Relaxed structures: In5Ga3Se4S4

One point defect at a time was put into In5Ga3Se4S4: S-on-Se antisite (site 3 of 4); Se vacancy (site 4 of 4). The perfect cell has 32 atoms. Its lattice was held, and the atoms relaxed.

In5Ga3Se4S4 (P1), relaxed in r2SCAN+D3(BJ):
32
Lattice="-0.0001 7.6579 0 -1.3267 3.8289 6.52 15.4167 1.9143 6.4474" pbc="T T T"
Ga 2.421 1.913 1.525
Ga 2.421 5.742 1.525
In 4.967 1.913 2.107
In 4.967 5.742 2.107
Se 1.119 3.827 2.368
Se 1.118 7.656 2.368
Se 6.085 3.828 3.511
Se 6.085 7.656 3.511
In 1.964 3.827 4.898
In 1.964 7.656 4.898
Ga 4.538 3.827 5.382
Ga 4.538 7.656 5.382
S 0.561 5.741 5.789
S 0.561 9.57 5.789
S 8.779 3.829 6.385
S 8.779 7.658 6.385
Se 5.405 5.742 6.654
Se 5.405 9.571 6.654
S 13.525 3.83 7.292
S 13.525 7.659 7.292
Ga 9.526 5.745 7.6
Ga 9.526 9.573 7.6
In 12.113 5.745 8.108
In 12.113 9.574 8.108
S 8.03 5.745 9.401
S 8.03 9.574 9.401
Se 13.148 5.746 10.526
Se 13.148 9.575 10.526
In 8.918 7.659 10.802
In 8.918 11.488 10.802
In 11.621 7.661 11.391
In 11.621 11.49 11.391

In5Ga3Se4S4 (P1), relaxed in r2SCAN+D3(BJ)-ATM:
32
Lattice="0 7.6709 0 -1.3286 3.8354 6.5245 15.4992 1.9177 6.464" pbc="T T T"
Ga 2.44 1.916 1.529
Ga 2.44 5.751 1.529
In 4.989 1.916 2.111
In 4.989 5.751 2.111
Se 1.138 3.834 2.373
Se 1.138 7.669 2.373
Se 6.105 3.833 3.515
Se 6.105 7.669 3.515
In 1.982 3.833 4.906
In 1.982 7.669 4.906
Ga 4.559 3.833 5.389
Ga 4.559 7.669 5.389
S 0.581 5.751 5.796
S 0.581 9.587 5.796
S 8.841 3.837 6.399
S 8.841 7.672 6.399
Se 5.425 5.751 6.661
Se 5.425 9.587 6.661
S 13.585 3.837 7.306
S 13.585 7.673 7.306
Ga 9.586 5.755 7.614
Ga 9.586 9.59 7.614
In 12.175 5.755 8.123
In 12.175 9.591 8.123
S 8.09 5.755 9.418
S 8.09 9.59 9.418
Se 13.209 5.756 10.542
Se 13.209 9.591 10.542
In 8.977 7.673 10.818
In 8.977 11.508 10.818
In 11.683 7.674 11.407
In 11.683 11.509 11.407

A neutral S-on-Se antisite (site 3 of 4) in In5Ga3Se4S4 (P1), 32-atom cell, relaxed in r2SCAN+D3(BJ):
32
Lattice="-0.0001 7.6579 0 -1.3267 3.8289 6.52 15.4167 1.9143 6.4474" pbc="T T T"
Ga 2.444 1.911 1.529
Ga 2.444 5.75 1.529
In 4.994 1.901 2.118
In 4.994 5.762 2.118
Se 1.142 3.831 2.367
Se 1.13 7.66 2.366
Se 6.105 3.832 3.511
S 5.948 7.661 3.494
In 10.236 3.826 4.282
In 10.235 7.656 4.285
In 1.976 3.83 4.898
In 1.975 7.659 4.896
Ga 4.555 7.66 5.348
Ga 4.549 3.831 5.378
S 0.578 5.745 5.794
S 0.578 9.574 5.794
S 8.776 3.826 6.388
S 8.77 7.655 6.388
Se 5.419 5.748 6.643
Se 5.419 9.572 6.643
S 13.515 3.827 7.293
S 13.518 7.655 7.294
Ga 9.516 5.742 7.604
Ga 9.517 9.569 7.604
In 12.105 5.743 8.112
In 12.105 9.569 8.112
S 8.017 5.739 9.405
S 8.018 9.572 9.405
Se 13.144 5.741 10.528
Se 13.143 9.571 10.528
In 11.615 7.656 11.391
In 11.614 11.486 11.393

A neutral S-on-Se antisite (site 3 of 4) in In5Ga3Se4S4 (P1), 32-atom cell, relaxed in rVV10:
32
Lattice="-0.0002 7.8281 0 -1.3565 3.9141 6.6544 15.3576 1.9566 6.498" pbc="T T T"
Ga 2.405 1.953 1.539
Ga 2.404 5.878 1.539
In 5.002 1.943 2.142
In 5.002 5.89 2.142
Se 1.066 3.916 2.386
Se 1.052 7.83 2.386
S 5.964 7.831 3.545
Se 6.129 3.917 3.565
In 10.172 3.912 4.312
In 10.162 7.827 4.316
In 1.916 3.914 4.972
In 1.916 7.828 4.97
Ga 4.543 7.83 5.435
Ga 4.536 3.916 5.469
S 0.502 5.873 5.893
S 0.502 9.786 5.893
S 8.684 3.911 6.461
S 8.673 7.825 6.46
Se 5.43 5.876 6.758
Se 5.43 9.786 6.758
S 13.502 3.912 7.383
S 13.504 7.825 7.381
Ga 9.441 5.87 7.7
Ga 9.442 9.782 7.699
In 12.075 5.871 8.217
In 12.075 9.782 8.216
S 7.913 5.867 9.54
S 7.915 9.784 9.54
Se 13.122 5.867 10.687
Se 13.12 9.785 10.687
In 11.568 7.826 11.569
In 11.56 11.741 11.569

A neutral S-on-Se antisite (site 3 of 4) in In5Ga3Se4S4 (P1), 32-atom cell, relaxed in r2SCAN+D3(BJ)-ATM:
32
Lattice="0 7.6709 0 -1.3286 3.8354 6.5245 15.4992 1.9177 6.464" pbc="T T T"
Ga 2.463 1.915 1.531
Ga 2.463 5.76 1.531
In 5.015 1.904 2.123
In 5.015 5.771 2.123
Se 1.162 3.838 2.37
Se 1.15 7.673 2.37
Se 6.126 3.838 3.516
S 5.966 7.673 3.499
In 10.297 3.833 4.294
In 10.296 7.669 4.298
In 1.996 3.837 4.903
In 1.993 7.672 4.902
Ga 4.572 3.838 5.386
Ga 4.575 7.673 5.355
S 0.598 5.755 5.799
S 0.598 9.591 5.799
S 8.837 3.833 6.403
S 8.831 7.668 6.402
Se 5.44 5.758 6.651
Se 5.439 9.589 6.651
S 13.575 3.833 7.308
S 13.578 7.668 7.309
Ga 9.576 5.752 7.62
Ga 9.576 9.585 7.619
In 12.167 5.752 8.127
In 12.167 9.586 8.127
S 8.077 5.749 9.422
S 8.078 9.588 9.422
Se 13.205 5.751 10.546
Se 13.204 9.587 10.546
In 11.676 7.669 11.408
In 11.675 11.505 11.41

A neutral Se vacancy (site 4 of 4) in In5Ga3Se4S4 (P1), 32-atom cell, relaxed in r2SCAN+D3(BJ):
31
Lattice="-0.0001 7.6579 0 -1.3267 3.8289 6.52 15.4167 1.9143 6.4474" pbc="T T T"
Ga 2.365 1.916 1.536
Ga 2.365 5.749 1.537
In 4.916 1.914 2.114
In 4.916 5.753 2.116
Se 1.073 3.833 2.386
Se 1.062 7.662 2.4
Se 6.023 3.833 3.52
Se 6.044 7.663 3.519
In 1.9 3.833 4.919
In 1.934 7.661 4.922
Ga 4.484 3.835 5.398
Ga 4.51 7.66 5.399
S 0.496 5.76 5.798
S 0.499 9.563 5.798
S 8.809 3.843 6.367
S 8.809 7.634 6.369
Se 5.366 5.743 6.672
Se 5.362 9.582 6.669
S 13.55 3.835 7.304
S 13.55 7.643 7.303
Ga 9.542 5.739 7.624
Ga 9.4 9.568 7.583
In 12.047 9.568 7.779
In 12.122 5.739 8.169
S 8.05 9.566 9.434
S 8.098 5.739 9.451
Se 13.11 5.739 10.59
In 9.072 7.657 10.822
In 9.07 11.478 10.822
In 11.848 8.021 11.308
In 11.847 11.115 11.307

A neutral Se vacancy (site 4 of 4) in In5Ga3Se4S4 (P1), 32-atom cell, relaxed in rVV10:
31
Lattice="-0.0002 7.8281 0 -1.3565 3.9141 6.6544 15.3576 1.9566 6.498" pbc="T T T"
Ga 2.325 1.956 1.543
Ga 2.324 5.874 1.545
In 4.927 1.954 2.133
In 4.925 5.879 2.136
Se 1 3.915 2.406
Se 0.985 7.83 2.422
Se 6.049 3.917 3.57
Se 6.071 7.831 3.568
In 1.839 3.917 4.996
In 1.877 7.828 4.995
Ga 4.474 3.92 5.487
Ga 4.502 7.827 5.488
S 0.415 5.889 5.893
S 0.419 9.77 5.893
S 8.721 3.929 6.44
S 8.719 7.806 6.442
Se 5.385 5.869 6.787
Se 5.375 9.793 6.783
S 13.526 3.914 7.397
S 13.527 7.824 7.396
Ga 9.468 5.869 7.729
Ga 9.284 9.782 7.682
In 11.99 9.783 7.917
In 12.096 5.87 8.273
S 7.994 5.87 9.586
S 7.926 9.781 9.573
Se 13.109 5.869 10.742
In 8.989 7.833 10.982
In 8.988 11.733 10.982
In 11.831 8.197 11.483
In 11.832 11.369 11.481

A neutral Se vacancy (site 4 of 4) in In5Ga3Se4S4 (P1), 32-atom cell, relaxed in r2SCAN+D3(BJ)-ATM:
31
Lattice="0 7.6709 0 -1.3286 3.8354 6.5245 15.4992 1.9177 6.464" pbc="T T T"
Ga 2.384 1.921 1.541
Ga 2.385 5.758 1.542
In 4.938 1.918 2.12
In 4.938 5.763 2.121
Se 1.092 3.84 2.39
Se 1.083 7.675 2.403
Se 6.044 3.84 3.525
Se 6.063 7.676 3.524
In 1.918 3.84 4.925
In 1.951 7.674 4.928
Ga 4.504 3.842 5.405
Ga 4.529 7.674 5.406
S 0.517 5.77 5.805
S 0.519 9.58 5.805
S 8.87 3.85 6.382
S 8.869 7.646 6.383
Se 5.384 5.754 6.679
Se 5.381 9.598 6.676
S 13.612 3.841 7.318
S 13.611 7.656 7.318
Ga 9.603 5.748 7.638
Ga 9.46 9.584 7.596
In 12.109 9.584 7.789
In 12.186 5.749 8.184
S 8.111 9.583 9.448
S 8.158 5.749 9.466
Se 13.171 5.749 10.608
In 9.129 7.67 10.838
In 9.127 11.497 10.837
In 11.907 8.034 11.326
In 11.906 11.135 11.325
